Hf2Mo2Se5Te3 (P3m1)

Hf2Mo2Se5Te3 was built from W2Mo2Se5Te3 (P3m1; itself made from WSe2 by substitution) by replacing W by Hf.

How was it computed?
Structure relaxed by PBE+D3(BJ) in the program VASP.

Computing times, on virtual CPUs of a shared server
Method | k-points | One run
PBE+D3(BJ) (VASP) | 11×11×1 | 6.9 min on 2 CPUs
One run is the wall time to compute the 12-atom cell from scratch, at fixed geometry with those k-points, plus any analysis of its bands, orbitals and charges, which differs between methods.

The density of states is a broadened average over interpolated bands, and can be 20% or more from the value at the Fermi level itself.

Where are the atoms?
The crystal is trigonal (P3m1). Its primitive cell in extended XYZ format, in Å:
12
Lattice="3.4894 0 0 -1.7447 3.022 0 0 0 26.5103" pbc="T T T"
Se 0 0 4.943
Se 1.745 1.007 7.948
Se 0 0 1.731
Se 1.745 1.007 25.237
Se 0 0 14.822
Mo 1.745 1.007 3.337
Mo 1.745 1.007 16.408
Te 1.745 1.007 11.695
Te 0 0 18.246
Te 1.745 1.007 21.507
Hf 0 0 9.611
Hf 0 0 23.576

What does the calculation predict?
Method | Formation energy (eV/atom) | Volume per atom (Å³) | Density of states within 0.4 eV of E_F (states/eV per atom)
PBE+D3(BJ) | −0.672 | 23.30 | 0.40

It has no band gap in PBE+D3(BJ), and the states at the Fermi level are mainly Hf d and Te p.